Monoclinic NaCrP2O7 from first principles

The starting structure is that of LiTiP2O7 (P21), with Ti replaced by Cr, and Li replaced by Na.

Method
VASP relaxed the atoms and the lattice in PBE+U, with PBE PAW potentials (O, Na_pv, P, Cr_pv), a 520 eV cutoff, Gaussian smearing of 0.05 eV, U = 3.7 eV on Cr d and 5×3×3 k-points along the computed cell's own vectors. r2SCAN was run once at that geometry, with no U, from the same starting spins. Its potential for Cr has the 3p shell in the core. The spins are collinear and spin–orbit coupling is left out, so no moment has an orbital part. An atom's moment is the part within a sphere round it, so the atoms' moments needn't add up to the cell's. In a test, such moments on V to Ni lay typically 0.2 to 0.4 μB from measured ordered moments. In a test, a search of spin orders like the one below ended with antiparallel spins for three in four known antiferromagnets, and with parallel ones for seven in eight ferromagnets.

Computing times, on virtual CPUs of a shared Intel Xeon server
Method | k-points | Work | Runs | Total CPU time
PBE+U (VASP) | 5×3×3 | 1 cell of 22 atoms, relaxed | 3 | 36 min
r2SCAN (VASP) | 5×3×3 | 1 cell of 22 atoms, fixed geometry | 1 | 26 min
A total includes any relaxation, mostly from another method's geometry, and further runs for band edges, spin states, other properties or references, whose cells and meshes can differ.

The PBE+U formation energy is against the pure elements, each relaxed by the same method but with no U on Cr. It includes the fitted corrections of Wang et al. (2021) that the Materials Project uses: −0.687 eV for each O and −1.999 eV for each Cr. In a test on known compounds, such values lay typically 0.05 eV per atom from measured enthalpies, and over 0.18 in one case of ten. It doesn't show whether the crystal is stable against other compounds.

Structure
The crystal is monoclinic, P21 (No. 4), with a = 4.872 Å, b = 8.149 Å, c = 7.142 Å, β = 106.8°. These and the sites are of the conventional cell, and the computed one has 22 atoms.

Element | Site | Position | Spin moment in PBE+U (μB) | Spin moment in r2SCAN (μB)
O | 2a | 0.4006, 0.1430, 0.0927 | 0.00 | 0.01
O | 2a | 0.1577, 0.9980, 0.4504 | 0.00 | 0.00
O | 2a | 0.7330, 0.1912, 0.4981 | −0.01 | 0.00
O | 2a | 0.4287, 0.4132, 0.2838 | 0.00 | 0.00
O | 2a | 0.1519, 0.4001, 0.9306 | 0.00 | 0.01
O | 2a | 0.4165, 0.3681, 0.6386 | −0.01 | 0.00
O | 2a | 0.9583, 0.2548, 0.1758 | −0.01 | 0.00
Na | 2a | 0.2152, 0.1349, 0.7418 | 0.00 | 0.00
P | 2a | 0.6141, 0.3643, 0.5067 | 0.00 | 0.01
P | 2a | 0.2257, 0.2956, 0.1151 | 0.00 | 0.00
Cr | 2a | 0.7768, 0.0601, 0.2665 | 2.92 | 2.87

Results
Property | Method and value
Net spin moment of the 22-atom cell | PBE+U gives 6.00 μB, r2SCAN gives 6.00 μB
Formation energy | PBE+U gives −2.661 eV/atom
Volume | PBE+U gives 12.34 Å³ per atom

In PBE+U the state given has parallel spins, and a gap at the computed k-points. Its spins started with sizes of 4 μB on Cr. The crystal was first relaxed from a start with parallel spins, and one other pattern of signs was then tried at that geometry. The first state is the one given. The other had antiparallel spins that cancel, and lay within 1 meV per atom of Cr of it, above or below. So small a difference leaves the true order open. The relaxation kept the symmetry of the atoms and their starting spins. Any distortions of under 0.02 Å were then averaged out.